Relaxed structures: Cu2GeSe3

The amount of Zn in Cu2GeSe3 was varied, by putting it in place of one Cu atom in cells of 30 and 12 atoms. In each cell the atoms and the lattice relaxed.

Cu2GeSe3 (Imm2), relaxed in HISS:
{"group": "Imm2", "cell": {"a": 3.918, "b": 11.737, "c": 5.625}, "sites": [["Cu", "4d", 0, 0.3338, 0.9996], ["Ge", "2a", 0, 0, 0.9666], ["Se", "2b", 0, 0.5, 0.734], ["Se", "4d", 0, 0.1669, 0.7463]]}

Zn substituting for Cu in Cu2GeSe3 (Imm2), 10% Zn, relaxed in r2SCAN:
30
Lattice="-6.1064 5.8592 -2.7463 -6.1066 -5.8587 -2.7446 -8.1406 -0.001 5.4877" pbc="T T T"
Se -10.172 -0.045 -4.201
Cu -10.179 -1.972 -2.722
Zn -10.178 1.977 -2.722
Se -12.211 -1.996 -1.463
Se -8.139 -1.995 -1.475
Se -4.071 -1.943 -1.487
Se -4.077 1.98 -1.46
Se -12.254 1.985 -1.422
Se -8.103 1.974 -1.42
Ge -16.244 0.012 -0.154
Ge -12.199 -0.04 -0.114
Ge -8.157 -0.049 -0.108
Ge -4.078 0.029 -0.098
Cu -12.21 -3.902 0.016
Cu -8.151 -3.907 -0.022
Cu -12.211 3.933 0.025
Cu -8.149 3.917 0.036
Se -14.249 -3.868 1.273
Se -10.168 -3.868 1.272
Se -14.23 0.007 1.322
Se -10.184 0.003 1.344
Se -6.123 0.006 1.331
Se -2.03 -0.013 1.33
Se -14.247 3.879 1.289
Se -10.182 3.877 1.293
Cu -14.259 -1.959 2.731
Cu -10.154 -1.968 2.742
Cu -14.234 1.96 2.737
Cu -10.182 1.965 2.766
Ge -8.171 0.012 5.337

Zn substituting for Cu in Cu2GeSe3 (Imm2), 10% Zn, relaxed in PBEsol:
30
Lattice="-6.0747 5.8265 -2.7227 -6.0751 -5.8258 -2.7203 -8.0985 -0.0014 5.4397" pbc="T T T"
Se -10.121 -0.051 -4.149
Cu -10.126 -1.955 -2.696
Zn -10.126 1.968 -2.697
Se -12.148 -2.007 -1.464
Se -8.097 -2.009 -1.477
Se -4.049 -1.943 -1.496
Se -4.055 1.995 -1.461
Se -12.2 1.994 -1.417
Se -8.053 1.983 -1.415
Se -8.095 5.81 -1.38
Ge -16.161 0.012 -0.154
Ge -8.114 -0.051 -0.106
Ge -12.137 -0.04 -0.11
Ge -4.057 0.031 -0.097
Cu -12.146 -3.88 0.017
Cu -8.108 -3.89 -0.019
Cu -12.148 3.91 0.026
Cu -8.107 3.893 0.038
Se -14.175 -3.823 1.247
Se -10.117 -3.824 1.246
Se -14.16 0.006 1.335
Se -6.09 0.006 1.345
Se -14.172 3.834 1.263
Se -10.13 3.832 1.267
Se -10.129 0.004 1.358
Cu -10.1 -1.956 2.721
Cu -14.185 -1.946 2.711
Cu -14.161 1.946 2.716
Cu -10.128 1.952 2.744
Ge -8.13 0.012 5.289

Zn substituting for Cu in Cu2GeSe3 (Imm2), 10% Zn, relaxed in HSE06:
30
Lattice="-6.0887 5.8817 -2.7832 -6.089 -5.8823 -2.7834 -8.1172 -0.0002 5.5636" pbc="T T T"
Se -10.139 -0.034 -4.294
Cu -10.15 -1.975 -2.761
Zn -10.148 1.977 -2.757
Se -12.176 -1.982 -1.457
Se -8.116 -1.978 -1.468
Se -4.06 -1.937 -1.472
Se -4.069 1.961 -1.454
Se -12.208 1.969 -1.422
Se -8.09 1.962 -1.419
Ge -16.195 0.01 -0.17
Ge -12.163 -0.041 -0.135
Ge -8.135 -0.046 -0.127
Ge -4.067 0.027 -0.115
Cu -12.172 -3.924 0.023
Cu -8.126 -3.928 -0.02
Cu -8.129 3.944 0.04
Cu -12.174 3.961 0.029
Se -14.207 -3.908 1.319
Se -10.135 -3.907 1.32
Se -14.188 0.005 1.294
Se -10.156 0.001 1.314
Se -6.105 0.008 1.301
Se -2.028 -0.01 1.302
Se -14.204 3.917 1.335
Se -10.154 3.913 1.342
Cu -14.218 -1.963 2.772
Cu -10.124 -1.97 2.786
Cu -14.198 1.961 2.777
Cu -10.153 1.964 2.811
Ge -8.147 0.012 5.398

Zn substituting for Cu in Cu2GeSe3 (Imm2), 10% Zn, relaxed in HISS:
30
Lattice="-6.0416 5.8555 -2.7782 -6.042 -5.8564 -2.7792 -8.0549 0.0002 5.5553" pbc="T T T"
Se -10.06 -0.025 -4.297
Cu -10.071 -1.966 -2.763
Zn -10.07 1.965 -2.753
Se -8.053 -1.956 -1.455
Se -12.082 -1.962 -1.445
Se -4.028 -1.926 -1.449
Se -12.106 1.948 -1.415
Se -8.035 1.942 -1.412
Se -4.038 1.938 -1.44
Ge -16.07 0.009 -0.168
Ge -12.068 -0.04 -0.14
Ge -8.073 -0.044 -0.132
Ge -4.037 0.024 -0.115
Cu -12.078 -3.907 0.022
Cu -8.063 -3.909 -0.02
Cu -12.081 3.943 0.026
Cu -8.067 3.927 0.036
Se -14.098 -3.902 1.331
Se -10.056 -3.901 1.332
Se -14.076 0.006 1.275
Se -10.078 0 1.293
Se -6.061 0.008 1.282
Se -2.015 -0.008 1.284
Se -14.094 3.912 1.347
Se -10.076 3.907 1.353
Cu -14.106 -1.952 2.767
Cu -10.047 -1.96 2.783
Cu -14.089 1.951 2.772
Cu -10.074 1.955 2.804
Ge -8.084 0.013 5.391

Zn substituting for Cu in Cu2GeSe3 (Imm2), 25% Zn, relaxed in r2SCAN:
12
Lattice="-2.0965 -5.8605 -2.7103 2.093 -5.8607 2.7132 -4.1839 -0.0027 5.419" pbc="T T T"
Cu 0.009 -7.811 0.024
Se -2.094 -7.803 1.237
Se -2.057 -3.89 1.292
Ge -2.131 -5.865 2.695
Cu -2.102 -1.941 2.744
Zn -2.082 -9.739 2.751
Se -4.188 -1.982 3.945
Se -4.226 -9.749 3.974
Se -4.24 -5.875 4.006
Se 0.053 -5.892 3.956
Cu -4.196 -3.907 5.389
Ge -2.055 -5.892 8.025

Zn substituting for Cu in Cu2GeSe3 (Imm2), 25% Zn, relaxed in PBEsol:
12
Lattice="-2.0818 -5.8256 -2.6893 2.0796 -5.8269 2.6938 -4.1578 -0.003 5.3801" pbc="T T T"
Cu 0.012 -7.767 0.028
Se -2.079 -7.767 1.205
Se -2.033 -3.842 1.274
Zn -2.071 -9.68 2.733
Ge -2.116 -5.828 2.671
Cu -2.091 -1.926 2.729
Se -4.208 -9.67 3.942
Se 0.044 -5.864 3.945
Se -4.162 -1.997 3.905
Se -4.204 -5.844 4.003
Cu -4.167 -3.889 5.356
Ge -2.041 -5.862 7.967

Zn substituting for Cu in Cu2GeSe3 (Imm2), 25% Zn, relaxed in HSE06:
12
Lattice="-2.1007 -5.8807 -2.7433 2.0956 -5.8779 2.7414 -4.1878 -0.001 5.478" pbc="T T T"
Cu 0.012 -7.83 0.031
Se -2.1 -7.814 1.272
Se -2.073 -3.93 1.314
Ge -2.137 -5.886 2.709
Zn -2.09 -9.778 2.777
Cu -2.108 -1.942 2.772
Se -4.22 -9.801 4.033
Se -4.235 -5.892 4.004
Se 0.044 -5.897 3.957
Se -4.19 -1.962 4.013
Cu -4.196 -3.921 5.453
Ge -2.052 -5.906 8.109

Zn substituting for Cu in Cu2GeSe3 (Imm2), 25% Zn, relaxed in HISS:
12
Lattice="-2.0907 -5.8513 -2.7301 2.0851 -5.8483 2.7279 -4.1665 -0.0011 5.4506" pbc="T T T"
Cu 0.011 -7.791 0.032
Se -2.09 -7.771 1.28
Se -2.073 -3.926 1.309
Ge -2.129 -5.857 2.697
Zn -2.081 -9.734 2.759
Cu -2.095 -1.934 2.753
Se 0.044 -5.859 3.922
Se -4.189 -9.762 4.015
Se -4.213 -5.861 3.968
Se -4.168 -1.938 4.002
Cu -4.173 -3.898 5.432
Ge -2.041 -5.874 8.071
